Crystal record: AuSeO3 (P-1)

AuSeO3 was derived from AgSeO3 (P-1) by replacing Ag by Au.

We optimised the atoms and lattice with plane-wave rVV10 in our DFT code, keeping the symmetry. We then ran the hybrid HSE06+D3(BJ) (VASP) on the result. For comparison we relaxed it with r2SCAN+D3(BJ) (our DFT code).

Computing times, on virtual CPUs of a shared AMD EPYC server
Method | k-points | One run
rVV10 (our DFT code) | 8×6×4 | 84 s on 1 CPU
r2SCAN+D3(BJ) (our DFT code) | 8×6×4 | 61 s on 1 CPU
HSE06+D3(BJ) (VASP) | 5×3×2 | not given
One run is the wall time to compute the 10-atom cell from scratch, at fixed geometry with those k-points, plus any analysis of its bands, orbitals and charges, which differs between methods.

The cell's proportions changed by 30% as it relaxed. A machine-learned potential finds that this structure, once disturbed, distorts and gains at least 54 meV per atom. The geometry comes from the rVV10 functional, which tends to make lattice constants too large, by up to about 3%.

Property | Method and value
Band gap (eV) | rVV10 gives 0.45, HSE06+D3(BJ) gives 0.99, r2SCAN+D3(BJ) gives 0.56
Formation energy (eV/atom) | rVV10 gives −0.422, r2SCAN+D3(BJ) gives −0.347
Volume per atom (Å³) | rVV10 gives 16.99, r2SCAN+D3(BJ) gives 16.36
Bulk modulus (GPa) | rVV10 gives 27, r2SCAN+D3(BJ) gives 26

In rVV10 the gap is nearly direct; the valence edge is mainly O p and Au d; the conduction edge is mainly O p and Au d. BEEF-vdW in the program VASP disagrees on the volume per atom, giving 19.31 Å³.

At 0 K, rVV10 finds no imaginary vibration at the zone centre.

data_AuSeO3
_symmetry_space_group_name_H-M 'P-1'
_symmetry_Int_Tables_number 2
_cell_length_a 3.783
_cell_length_b 5.793
_cell_length_c 8.129
_cell_angle_alpha 104.11
_cell_angle_beta 97.95
_cell_angle_gamma 94.66
loop_
_atom_site_label
_atom_site_fract_x
_atom_site_fract_y
_atom_site_fract_z
O1 0.0374 0.6372 0.7118
O2 0.0016 0.2771 0.8716
O3 0.5609 0.2177 0.5981
Se1 0.2679 0.5301 0.206
Au1 0.1919 0.0676 0.3435